Relaxed structures: Ru2GeSi

In Ru2GeSi, every Ru atom was replaced by Co, Pd or Pt. Each began in the structure of Ru2GeSi, and the atoms and the lattice relaxed within its symmetry.

Ru2GeSi (P4/mmm), relaxed in PBEsol (our DFT code):
{"group": "P4/mmm", "cell": {"a": 4.181, "c": 2.955}, "sites": [["Ge", "1d", 0.5, 0.5, 0.5], ["Ru", "2f", 0, 0.5, 0], ["Si", "1b", 0, 0, 0.5]]}

Ru2GeSi (P4/mmm), relaxed in r2SCAN (our DFT code):
{"group": "P4/mmm", "cell": {"a": 4.19, "c": 2.962}, "sites": [["Ge", "1d", 0.5, 0.5, 0.5], ["Ru", "2f", 0, 0.5, 0], ["Si", "1b", 0, 0, 0.5]]}

Co2GeSi (P4/mmm), spin-polarized, relaxed in PBE (VASP):
{"group": "P4/mmm", "cell": {"a": 4.047, "c": 2.855}, "sites": [["Co", "2f", 0, 0.5, 0], ["Ge", "1d", 0.5, 0.5, 0.5], ["Si", "1b", 0, 0, 0.5]]}

Pd2GeSi (P4/mmm), unstable to distortion according to a learned potential, relaxed in PBE (VASP):
{"group": "P4/mmm", "cell": {"a": 4.424, "c": 3.096}, "sites": [["Ge", "1d", 0.5, 0.5, 0.5], ["Pd", "2f", 0, 0.5, 0], ["Si", "1b", 0, 0, 0.5]]}

Pd2GeSi (P4/mmm), unstable to distortion according to a learned potential, relaxed in PBEsol (our DFT code):
{"group": "P4/mmm", "cell": {"a": 4.363, "c": 3.048}, "sites": [["Ge", "1d", 0.5, 0.5, 0.5], ["Pd", "2f", 0, 0.5, 0], ["Si", "1b", 0, 0, 0.5]]}

Pt2GeSi (P4/mmm), unstable to distortion according to a learned potential, relaxed in PBE (VASP):
{"group": "P4/mmm", "cell": {"a": 4.453, "c": 3.109}, "sites": [["Ge", "1d", 0.5, 0.5, 0.5], ["Pt", "2f", 0, 0.5, 0], ["Si", "1b", 0, 0, 0.5]]}

Pt2GeSi (P4/mmm), unstable to distortion according to a learned potential, relaxed in PBEsol (our DFT code):
{"group": "P4/mmm", "cell": {"a": 4.392, "c": 3.075}, "sites": [["Ge", "1d", 0.5, 0.5, 0.5], ["Pt", "2f", 0, 0.5, 0], ["Si", "1b", 0, 0, 0.5]]}

Pt2GeSi (P4/mmm), unstable to distortion according to a learned potential, relaxed in r2SCAN (our DFT code):
{"group": "P4/mmm", "cell": {"a": 4.417, "c": 3.078}, "sites": [["Ge", "1d", 0.5, 0.5, 0.5], ["Pt", "2f", 0, 0.5, 0], ["Si", "1b", 0, 0, 0.5]]}

Pt2GeSi (P4/mmm), held on the lattice of Ru2GeSi, relaxed in PBE (VASP):
{"group": "P4/mmm", "cell": {"a": 4.225, "c": 2.987}, "sites": [["Ge", "1d", 0.5, 0.5, 0.5], ["Pt", "2f", 0, 0.5, 0], ["Si", "1b", 0, 0, 0.5]]}

Pt2GeSi (P4/mmm), held on the lattice of Ru2GeSi, relaxed in PBEsol (our DFT code):
{"group": "P4/mmm", "cell": {"a": 4.181, "c": 2.955}, "sites": [["Ge", "1d", 0.5, 0.5, 0.5], ["Pt", "2f", 0, 0.5, 0], ["Si", "1b", 0, 0, 0.5]]}
